Relaxed structures: Mo3P

The amount of Se in Mo3P was varied, by putting it in place of one P atom in cells of 32 and 16 atoms. In each cell the atoms and the lattice relaxed.

Mo3P (I-42m), relaxed in r2SCAN:
{"group": "I-42m", "cell": {"a": 9.798, "c": 4.819}, "sites": [["Mo", "8f", 0, 0.3549, 0], ["Mo", "8i", 0.0924, 0.0924, 0.2336], ["Mo", "8i", 0.2009, 0.2009, 0.7332], ["P", "8g", 0, 0.2917, 0.5]]}

Mo3P (I-42m), relaxed in r2SCAN+rVV10:
{"group": "I-42m", "cell": {"a": 9.776, "c": 4.81}, "sites": [["Mo", "8f", 0, 0.3551, 0], ["Mo", "8i", 0.0923, 0.0923, 0.2335], ["Mo", "8i", 0.2011, 0.2011, 0.7341], ["P", "8g", 0, 0.2916, 0.5]]}

Mo3P (I-42m), relaxed in HSE06:
{"group": "I-42m", "cell": {"a": 9.751, "c": 4.781}, "sites": [["Mo", "8f", 0, 0.3551, 0], ["Mo", "8i", 0.0923, 0.0923, 0.2341], ["Mo", "8i", 0.2005, 0.2005, 0.7344], ["P", "8g", 0, 0.2913, 0.5]]}

Se substituting for P in Mo3P (I-42m), 12.5% Se, relaxed in r2SCAN:
32
Lattice="-4.9163 4.9078 -2.4209 -4.9135 -4.9078 2.4153 0.0055 -0.0019 9.6684" pbc="T T T"
Mo -4.008 3.998 -1.295
Mo -6.891 2.926 -1.136
Mo -6.343 -0.002 -0.003
P -4.921 2.043 -0.007
Mo -0.939 0.869 1.088
Mo -2.962 2.924 1.12
Mo -7.795 1.966 1.282
Mo -5.818 3.997 1.28
Mo -4.906 -1.42 2.358
P -6.96 -0.019 2.409
P -2.868 -0.007 2.408
Mo -4.917 1.427 2.406
Mo -4.007 4.002 3.545
Mo -2.025 1.958 3.551
Mo -8.882 0.873 3.735
Mo -6.857 2.943 3.709
Se -4.912 -2.057 4.831
Mo -6.356 0.046 4.824
Mo -3.459 0.047 4.849
P -4.905 2.044 4.833
Mo -0.913 0.91 5.972
Mo -4.923 -1.416 7.308
P -6.96 0.007 7.251
P -2.865 -0.011 7.258
Mo -4.909 1.43 7.254
Mo -7.856 -1.965 8.375
Mo -1.983 1.979 8.361
Mo -2.931 -2.929 8.547
Mo -0.902 -0.907 8.539
Mo -8.915 0.904 8.538
P -4.906 -2.055 9.668
Mo -3.488 0.001 9.66

Se substituting for P in Mo3P (I-42m), 12.5% Se, relaxed in PBEsol:
32
Lattice="-4.8848 4.8783 -2.4108 -4.8824 -4.8786 2.4052 0.0055 -0.0023 9.6272" pbc="T T T"
Mo -3.982 3.974 -1.295
Mo -6.852 2.905 -1.13
P -4.889 2.033 -0.006
Mo -0.934 0.867 1.079
Mo -2.936 2.903 1.113
Mo -7.744 1.958 1.278
Mo -5.783 3.974 1.281
Mo -4.874 -1.409 2.355
P -6.916 -0.018 2.398
P -2.849 -0.006 2.399
Mo -4.885 1.416 2.398
Mo -2.013 1.953 3.533
Mo -3.98 3.977 3.524
Mo -8.827 0.87 3.725
Mo -6.822 2.919 3.695
Se -4.881 -2.048 4.81
Mo -6.312 0.041 4.805
Mo -3.442 0.039 4.826
P -4.873 2.033 4.813
Mo -0.906 0.903 5.937
P -6.917 0.008 7.22
P -2.844 -0.009 7.227
Mo -4.876 1.418 7.222
Mo -4.891 -1.406 7.268
Mo -7.8 -1.958 8.338
Mo -1.975 1.971 8.326
Mo -2.908 -2.906 8.513
Mo -0.897 -0.903 8.508
Mo -8.858 0.898 8.508
P -4.877 -2.045 9.626
Mo -6.294 -0.005 9.623
Mo -3.468 -0.001 9.619

Se substituting for P in Mo3P (I-42m), 12.5% Se, relaxed in r2SCAN+rVV10:
32
Lattice="-4.9039 4.898 -2.4158 -4.9017 -4.8986 2.4103 0.0054 -0.0015 9.6492" pbc="T T T"
Mo -4 3.992 -1.291
Mo -6.876 2.918 -1.136
P -4.908 2.041 -0.005
Mo -0.936 0.868 1.084
Mo -2.95 2.918 1.121
Mo -7.775 1.963 1.276
Mo -5.803 3.991 1.279
Mo -4.893 -1.415 2.354
P -6.944 -0.018 2.404
P -2.86 -0.006 2.404
Mo -4.904 1.422 2.402
Mo -2.02 1.957 3.547
Mo -3.998 3.994 3.538
Mo -8.863 0.872 3.728
Mo -6.844 2.933 3.699
Se -4.901 -2.055 4.82
Mo -6.339 0.046 4.816
Mo -3.453 0.043 4.838
P -4.892 2.042 4.824
Mo -0.91 0.907 5.957
P -6.944 0.007 7.236
P -2.855 -0.011 7.244
Mo -4.895 1.425 7.241
Mo -4.911 -1.411 7.289
Mo -1.982 1.978 8.347
Mo -7.834 -1.962 8.362
Mo -2.921 -2.92 8.528
Mo -0.899 -0.904 8.524
Mo -8.894 0.901 8.522
P -4.895 -2.053 9.648
Mo -6.32 -0.005 9.646
Mo -3.482 0 9.641

Se substituting for P in Mo3P (I-42m), 12.5% Se, relaxed in HSE06:
32
Lattice="-4.8934 4.8844 -2.3999 -4.8909 -4.8844 2.3951 0.0048 -0.001 9.5879" pbc="T T T"
Mo -3.987 3.979 -1.282
Mo -6.858 2.913 -1.13
Mo -6.313 -0.001 -0.001
P -4.895 2.036 -0.009
Mo -0.927 0.866 1.077
Mo -2.951 2.913 1.117
Mo -7.766 1.96 1.274
Mo -5.794 3.976 1.26
Mo -4.886 -1.41 2.345
P -6.932 -0.016 2.39
P -2.851 -0.003 2.383
Mo -4.894 1.419 2.385
Mo -2.011 1.943 3.527
Mo -8.844 0.869 3.699
Mo -6.821 2.933 3.674
Se -4.895 -2.054 4.792
Mo -6.321 0.041 4.785
Mo -3.447 0.042 4.805
P -4.882 2.037 4.794
Mo -8.88 -0.897 5.916
Mo -0.911 0.908 5.931
Mo -5.789 3.984 6.07
Mo -4.9 -1.408 7.243
P -6.932 0.011 7.192
P -2.849 -0.014 7.199
Mo -4.887 1.423 7.194
Mo -7.822 -1.952 8.307
Mo -1.973 1.967 8.295
Mo -2.923 -2.917 8.468
P -4.882 -2.044 9.59
Mo -3.473 0.002 9.579
Mo -3.983 -3.983 10.869

Se substituting for P in Mo3P (I-42m), 25% Se, relaxed in r2SCAN:
16
Lattice="0.0098 0 4.8469 4.9365 4.9181 2.4333 -4.9263 4.9177 2.4135" pbc="T T T"
Se 0.004 2.838 2.424
Mo 3.985 5.788 3.518
Mo -2.868 6.901 3.722
Mo 0.011 3.516 4.847
P -2.046 4.907 4.841
Mo 0.011 6.353 4.847
P 2.067 4.907 4.853
Mo 2.888 6.902 5.974
Mo 0.918 8.927 5.979
Mo -1.945 7.852 6.141
Mo -3.966 5.789 6.174
Mo -1.429 4.963 7.26
Mo 1.459 4.962 7.281
P 0.015 6.969 7.27
Mo 1.975 7.854 8.399
Mo -0.888 8.927 8.562

Se substituting for P in Mo3P (I-42m), 25% Se, relaxed in PBEsol:
16
Lattice="0.0085 0.0002 4.8274 4.9044 4.8861 2.4226 -4.8954 4.8857 2.4053" pbc="T T T"
Se 0.004 2.821 2.414
Mo 3.96 5.754 3.499
Mo -2.854 6.862 3.708
Mo 0.009 3.492 4.827
P -2.035 4.878 4.822
P 2.053 4.878 4.834
Mo 0.01 6.311 4.828
Mo 2.871 6.862 5.948
Mo 0.913 8.869 5.951
Mo -1.941 7.798 6.12
Mo -3.944 5.754 6.155
Mo -1.419 4.924 7.231
P 0.013 6.925 7.241
Mo 1.446 4.924 7.251
Mo 1.967 7.799 8.363
Mo -0.886 8.869 8.533

Se substituting for P in Mo3P (I-42m), 25% Se, relaxed in r2SCAN+rVV10:
16
Lattice="0.0089 0.0007 4.8396 4.9215 4.9073 2.4295 -4.9129 4.9076 2.4116" pbc="T T T"
Se 0.002 2.832 2.421
Mo 3.974 5.777 3.513
Mo -2.864 6.888 3.714
Mo 0.009 3.51 4.84
P -2.042 4.899 4.835
P 2.061 4.897 4.846
Mo 0.009 6.34 4.84
Mo 2.878 6.887 5.968
Mo 0.915 8.909 5.972
Mo -1.943 7.837 6.132
Mo -3.956 5.778 6.168
Mo 1.452 4.949 7.27
Mo -1.425 4.951 7.251
P 0.013 6.956 7.26
Mo 1.97 7.838 8.389
Mo -0.888 8.909 8.551

Se substituting for P in Mo3P (I-42m), 25% Se, relaxed in HSE06:
16
Lattice="0.0107 -0.0011 4.8055 4.9124 4.8938 2.4124 -4.9012 4.8932 2.3909" pbc="T T T"
Se 0.005 2.818 2.402
Mo 3.971 5.759 3.486
Mo -2.855 6.867 3.688
Mo 0.012 3.503 4.804
P -2.041 4.885 4.803
P 2.064 4.884 4.806
Mo 0.013 6.319 4.804
Mo 2.878 6.869 5.922
Mo 0.916 8.884 5.927
Mo 4.017 3.992 6.096
Mo -3.952 5.761 6.121
Mo -1.933 7.811 6.084
Mo -1.415 4.933 7.2
Mo 1.446 4.931 7.214
P 0.016 6.937 7.207
Mo 1.967 7.813 8.328
